Relaxed structures: Pb2SeTe

Films of Pb2SeTe were cut with (001), (100), (110) or (101) faces. Each has the bulk's composition, and bare surfaces. Indices refer to the conventional cell of the ordered crystal (P4/nmm). On the cubic axes of the simpler crystal in which Se and Te aren't told apart, (001) is of the type {100}, (100) is of the type {110}, (110) is of the type {100} and (101) is of the type {221}. The in-plane lattice was held at the bulk's, and all atoms relaxed.

Pb2SeTe (P4/nmm), relaxed in HSE06 (our DFT code):
{"group": "P4/nmm", "origin": 2, "cell": {"a": 4.496, "c": 12.696}, "sites": [["Pb", "2c", 0.25, 0.25, 0.1187], ["Pb", "2c", 0.25, 0.25, 0.6349], ["Se", "2c", 0.25, 0.25, 0.8775], ["Te", "2c", 0.25, 0.25, 0.3744]]}

Pb2SeTe (P4/nmm), relaxed in vdW-DF-cx (VASP):
{"group": "P4/nmm", "origin": 2, "cell": {"a": 4.455, "c": 12.59}, "sites": [["Pb", "2c", 0.25, 0.25, 0.1193], ["Pb", "2c", 0.25, 0.25, 0.6353], ["Se", "2c", 0.25, 0.25, 0.8776], ["Te", "2c", 0.25, 0.25, 0.3755]]}

The (001) surface of Pb2SeTe (P4/nmm), 12.6 Å film, relaxed in HSE06 (our DFT code):
8
Lattice="4.4957 0 0 0 4.4957 0 0 0 22.4188" pbc="T T F"
Te 2.248 0 6.452
Pb 0 2.248 6.732
Pb 2.248 0 9.533
Se 0 2.248 9.584
Se 2.248 0 12.835
Pb 0 2.248 12.886
Pb 2.248 0 15.687
Te 0 2.248 15.967

The (001) surface of Pb2SeTe (P4/nmm), 12.6 Å film, relaxed in PBEsol (our DFT code):
8
Lattice="4.4435 0 0 0 4.4435 0 0 0 22.4188" pbc="T T F"
Te 2.222 0 6.486
Pb 0 2.222 6.805
Pb 2.222 0 9.586
Se 0 2.222 9.661
Se 2.222 0 12.758
Pb 0 2.222 12.833
Pb 2.222 0 15.614
Te 0 2.222 15.933

The (001) surface of Pb2SeTe (P4/nmm), 12.6 Å film, relaxed in r2SCAN (our DFT code):
8
Lattice="4.5043 0 0 0 4.5043 0 0 0 22.4188" pbc="T T F"
Te 2.252 0 6.448
Pb 0 2.252 6.732
Pb 2.252 0 9.546
Se 0 2.252 9.596
Se 2.252 0 12.822
Pb 0 2.252 12.873
Pb 2.252 0 15.686
Te 0 2.252 15.971

The (100) surface of Pb2SeTe (P4/nmm), 8.9 Å film, relaxed in HSE06 (our DFT code):
16
Lattice="4.4957 0 0 0 12.6959 0 0 0 19.6654" pbc="T T F"
Te 0 4.823 6.176
Pb 0 1.373 6.566
Pb 0 7.964 6.613
Se 0 11.172 6.815
Pb 2.248 4.675 8.213
Se 2.248 1.623 8.333
Te 2.248 7.952 8.636
Pb 2.248 11.177 8.612
Te 0 4.744 11.029
Pb 0 1.519 11.053
Se 0 11.073 11.333
Pb 0 8.021 11.452
Se 2.248 1.524 12.85
Pb 2.248 4.732 13.052
Pb 2.248 11.323 13.1
Te 2.248 7.872 13.489

The (100) surface of Pb2SeTe (P4/nmm), 8.9 Å film, relaxed in PBEsol (our DFT code):
16
Lattice="4.4435 0 0 0 12.5572 0 0 0 19.6654" pbc="T T F"
Te 0 4.731 6.206
Pb 0 1.425 6.687
Pb 0 7.928 6.723
Se 0 11.013 6.815
Pb 2.222 4.629 8.256
Se 2.222 1.587 8.481
Pb 2.222 11.049 8.634
Te 2.222 7.829 8.755
Te 0 4.728 10.911
Pb 0 1.509 11.032
Se 0 10.97 11.185
Pb 0 7.928 11.41
Se 2.222 1.545 12.85
Pb 2.222 4.63 12.942
Pb 2.222 11.132 12.978
Te 2.222 7.826 13.46

The (100) surface of Pb2SeTe (P4/nmm), 8.9 Å film, relaxed in r2SCAN (our DFT code):
16
Lattice="4.5043 0 0 0 12.7208 0 0 0 19.6654" pbc="T T F"
Te 0 4.842 6.166
Pb 0 1.371 6.549
Pb 0 7.988 6.607
Se 0 11.204 6.852
Pb 2.252 4.686 8.209
Se 2.252 1.638 8.318
Te 2.252 7.978 8.639
Pb 2.252 11.206 8.653
Pb 0 1.514 11.013
Te 0 4.743 11.026
Se 0 11.083 11.348
Pb 0 8.035 11.456
Se 2.252 1.517 12.814
Pb 2.252 4.733 13.058
Pb 2.252 11.35 13.117
Te 2.252 7.879 13.499

The (110) surface of Pb2SeTe (P4/nmm), 9.4 Å film, relaxed in HSE06 (our DFT code):
24
Lattice="12.6959 0 0 0 6.3579 0 0 0 19.2842" pbc="T T F"
Te 7.993 1.589 6.413
Te 4.703 4.768 6.413
Pb 4.512 1.589 6.524
Pb 8.184 4.768 6.524
Se 1.584 1.589 6.622
Se 11.111 4.768 6.622
Pb 11.12 1.589 6.699
Pb 1.576 4.768 6.699
Pb 1.524 1.589 9.642
Te 4.764 1.589 9.642
Pb 7.992 1.589 9.642
Se 11.122 1.589 9.642
Se 1.574 4.768 9.642
Pb 4.704 4.768 9.642
Te 7.932 4.768 9.642
Pb 11.172 4.768 9.642
Pb 11.12 1.589 12.585
Pb 1.576 4.768 12.585
Se 1.584 1.589 12.662
Se 11.111 4.768 12.662
Pb 4.512 1.589 12.76
Pb 8.184 4.768 12.76
Te 7.993 1.589 12.871
Te 4.703 4.768 12.871

The (110) surface of Pb2SeTe (P4/nmm), 9.4 Å film, relaxed in PBEsol (our DFT code):
24
Lattice="12.5572 0 0 0 6.284 0 0 0 19.2842" pbc="T T F"
Te 7.867 1.571 6.444
Te 4.69 4.713 6.444
Pb 4.569 1.571 6.549
Pb 7.988 4.713 6.549
Se 1.543 1.571 6.644
Se 11.014 4.713 6.644
Pb 11.077 1.571 6.725
Pb 1.48 4.713 6.725
Pb 1.518 1.571 9.642
Te 4.718 1.571 9.642
Pb 7.924 1.571 9.642
Se 11.001 1.571 9.642
Se 1.556 4.713 9.642
Pb 4.633 4.713 9.642
Te 7.84 4.713 9.642
Pb 11.039 4.713 9.642
Se 1.543 1.571 12.641
Pb 11.077 1.571 12.56
Pb 1.48 4.713 12.56
Se 11.014 4.713 12.641
Pb 4.569 1.571 12.736
Pb 7.988 4.713 12.736
Te 7.867 1.571 12.84
Te 4.69 4.713 12.84

The (110) surface of Pb2SeTe (P4/nmm), 9.4 Å film, relaxed in r2SCAN (our DFT code):
24
Lattice="12.7208 0 0 0 6.37 0 0 0 19.2842" pbc="T T F"
Te 8.006 1.593 6.408
Te 4.715 4.778 6.408
Pb 4.524 1.593 6.517
Pb 8.196 4.778 6.517
Se 1.583 1.593 6.621
Se 11.138 4.778 6.621
Pb 11.151 1.593 6.697
Pb 1.57 4.778 6.697
Pb 1.523 1.593 9.642
Te 4.769 1.593 9.642
Pb 8.006 1.593 9.642
Se 11.144 1.593 9.642
Se 1.577 4.778 9.642
Pb 4.715 4.778 9.642
Te 7.952 4.778 9.642
Pb 11.198 4.778 9.642
Pb 11.151 1.593 12.588
Pb 1.57 4.778 12.588
Se 1.583 1.593 12.663
Se 11.138 4.778 12.663
Pb 4.524 1.593 12.767
Pb 8.196 4.778 12.767
Te 8.006 1.593 12.876
Te 4.715 4.778 12.876

The (101) surface of Pb2SeTe (P4/nmm), 8.4 Å film, relaxed in HSE06 (our DFT code):
16
Lattice="13.4684 0 0 0 4.4957 0 0 0 20.3303" pbc="T T F"
Te 4.358 2.248 6.266
Pb 11.743 0 6.701
Pb 7.181 2.248 7.384
Se 0.65 0 8.124
Se 10.679 2.248 8.119
Pb 3.724 0 8.189
Te 6.791 0 9.4
Pb 13.392 2.248 9.826
Pb 9.797 0 10.504
Te 2.93 2.248 10.931
Pb 5.996 2.248 12.141
Se 12.51 0 12.211
Se 9.071 2.248 12.206
Pb 2.54 0 12.946
Pb 11.446 2.248 13.629
Te 5.363 0 14.064

The (101) surface of Pb2SeTe (P4/nmm), 8.4 Å film, relaxed in PBEsol (our DFT code):
16
Lattice="13.3202 0 0 0 4.4435 0 0 0 20.3303" pbc="T T F"
Te 4.365 2.222 6.273
Pb 11.543 0 6.764
Pb 7.127 2.222 7.528
Se 0.647 0 8.099
Pb 3.692 0 8.19
Se 10.484 2.222 8.206
Te 6.665 0 9.545
Pb 13.242 2.222 9.819
Pb 9.692 0 10.511
Te 2.949 2.222 10.786
Se 12.45 0 12.124
Pb 5.921 2.222 12.141
Se 8.967 2.222 12.231
Pb 2.487 0 12.803
Pb 11.391 2.222 13.566
Te 5.249 0 14.057

The (101) surface of Pb2SeTe (P4/nmm), 8.4 Å film, relaxed in r2SCAN (our DFT code):
16
Lattice="13.4947 0 0 0 4.5043 0 0 0 20.3303" pbc="T T F"
Te 4.331 2.252 6.273
Pb 11.745 0 6.704
Pb 7.189 2.252 7.346
Se 0.644 0 8.113
Se 10.685 2.252 8.13
Pb 3.712 0 8.205
Te 6.818 0 9.371
Pb 13.417 2.252 9.828
Pb 9.817 0 10.502
Te 2.921 2.252 10.959
Pb 6.028 2.252 12.125
Se 12.549 0 12.2
Se 9.095 2.252 12.217
Pb 2.55 0 12.984
Pb 11.49 2.252 13.626
Te 5.409 0 14.057

The (101) surface of Pb2SeTe (P4/nmm), 8.4 Å film, relaxed in vdW-DF-cx (VASP):
16
Lattice="13.3555 0 0 0 4.4552 0 0 0 20.3303" pbc="T T F"
Te 4.31 2.228 6.288
Pb 11.568 0 6.726
Pb 7.137 2.228 7.45
Se 0.637 0 8.1
Pb 3.688 0 8.246
Se 10.496 2.228 8.195
Te 6.717 0 9.502
Pb 13.244 2.228 9.833
Pb 9.751 0 10.497
Te 2.922 2.228 10.829
Se 12.498 0 12.135
Pb 5.952 2.228 12.085
Se 9.002 2.228 12.231
Pb 2.503 0 12.88
Pb 11.426 2.228 13.604
Te 5.33 0 14.042
